Relaxed structures: MgGa2GeN4

In MgGa2GeN4, every Ge atom was replaced by Si or Sn. Each began in the structure of MgGa2GeN4, and the atoms and the lattice relaxed within its symmetry.

MgGa2GeN4 (Pmm2), relaxed in LDA (our DFT code):
{"group": "Pmm2", "cell": {"a": 3.155, "b": 6.423, "c": 4.465}, "sites": [["Ga", "2g", 0, 0.2449, 0.9996], ["Ge", "1d", 0.5, 0.5, 0.5153], ["Mg", "1c", 0.5, 0, 0.4928], ["N", "1a", 0, 0, 0.2209], ["N", "1b", 0, 0.5, 0.2692], ["N", "2h", 0.5, 0.2681, 0.7513]]}

MgGa2GeN4 (Pmm2), relaxed in HISS (our DFT code):
{"group": "Pmm2", "cell": {"a": 3.158, "b": 6.442, "c": 4.474}, "sites": [["Ga", "2g", 0, 0.2451, 0.9992], ["Ge", "1d", 0.5, 0.5, 0.5155], ["Mg", "1c", 0.5, 0, 0.4921], ["N", "1a", 0, 0, 0.2185], ["N", "1b", 0, 0.5, 0.2727], ["N", "2h", 0.5, 0.2703, 0.7514]]}

MgGa2SiN4 (Pmm2), relaxed in LDA (our DFT code):
{"group": "Pmm2", "cell": {"a": 3.092, "b": 6.387, "c": 4.365}, "sites": [["Ga", "2g", 0, 0.2498, 0.9994], ["Mg", "1c", 0.5, 0, 0.4968], ["N", "1a", 0, 0, 0.214], ["N", "1b", 0, 0.5, 0.2916], ["N", "2h", 0.5, 0.2794, 0.7404], ["Si", "1d", 0.5, 0.5, 0.5179]]}

MgGa2SiN4 (Pmm2), relaxed in HISS (our DFT code):
{"group": "Pmm2", "cell": {"a": 3.097, "b": 6.405, "c": 4.376}, "sites": [["Ga", "2g", 0, 0.2503, 0.9993], ["Mg", "1c", 0.5, 0, 0.4951], ["N", "1a", 0, 0, 0.2113], ["N", "1b", 0, 0.5, 0.2934], ["N", "2h", 0.5, 0.281, 0.7412], ["Si", "1d", 0.5, 0.5, 0.5193]]}

MgGa2SnN4 (Pmm2), relaxed in LDA (our DFT code):
{"group": "Pmm2", "cell": {"a": 3.26, "b": 6.529, "c": 4.622}, "sites": [["Ga", "2g", 0, 0.2348, 0.9995], ["Mg", "1c", 0.5, 0, 0.4918], ["N", "1a", 0, 0, 0.2337], ["N", "1b", 0, 0.5, 0.231], ["N", "2h", 0.5, 0.2495, 0.7681], ["Sn", "1d", 0.5, 0.5, 0.5084]]}

MgGa2SnN4 (Pmm2), relaxed in HISS (our DFT code):
{"group": "Pmm2", "cell": {"a": 3.265, "b": 6.549, "c": 4.626}, "sites": [["Ga", "2g", 0, 0.2351, 0.9989], ["Mg", "1c", 0.5, 0, 0.4919], ["N", "1a", 0, 0, 0.2314], ["N", "1b", 0, 0.5, 0.2367], ["N", "2h", 0.5, 0.2529, 0.7672], ["Sn", "1d", 0.5, 0.5, 0.5079]]}

MgGa2SiN4 (Pmm2), held on the lattice of MgGa2GeN4, relaxed in r2SCAN (our DFT code):
{"group": "Pmm2", "cell": {"a": 3.183, "b": 6.48, "c": 4.507}, "sites": [["Ga", "2g", 0, 0.2499, 0.9977], ["Mg", "1c", 0.5, 0, 0.4885], ["N", "1a", 0, 0, 0.2113], ["N", "1b", 0, 0.5, 0.2977], ["N", "2h", 0.5, 0.28, 0.742], ["Si", "1d", 0.5, 0.5, 0.523]]}

MgGa2SiN4 (Pmm2), held on the lattice of MgGa2GeN4, relaxed in PBEsol (VASP):
{"group": "Pmm2", "cell": {"a": 3.184, "b": 6.484, "c": 4.508}, "sites": [["Ga", "2g", 0, 0.2497, 0.9978], ["Mg", "1c", 0.5, 0, 0.4894], ["N", "1a", 0, 0, 0.2113], ["N", "1b", 0, 0.5, 0.2969], ["N", "2h", 0.5, 0.2794, 0.7424], ["Si", "1d", 0.5, 0.5, 0.5222]]}

MgGa2SiN4 (Pmm2), held on the lattice of MgGa2GeN4, relaxed in LDA (our DFT code):
{"group": "Pmm2", "cell": {"a": 3.155, "b": 6.424, "c": 4.465}, "sites": [["Ga", "2g", 0, 0.2498, 0.9978], ["Mg", "1c", 0.5, 0, 0.4901], ["N", "1a", 0, 0, 0.2121], ["N", "1b", 0, 0.5, 0.2959], ["N", "2h", 0.5, 0.2794, 0.7426], ["Si", "1d", 0.5, 0.5, 0.5211]]}

MgGa2SiN4 (Pmm2), held on the lattice of MgGa2GeN4, relaxed in HISS (our DFT code):
{"group": "Pmm2", "cell": {"a": 3.157, "b": 6.442, "c": 4.474}, "sites": [["Ga", "2g", 0, 0.2503, 0.9977], ["Mg", "1c", 0.5, 0, 0.4886], ["N", "1a", 0, 0, 0.2092], ["N", "1b", 0, 0.5, 0.2975], ["N", "2h", 0.5, 0.2812, 0.7434], ["Si", "1d", 0.5, 0.5, 0.5226]]}
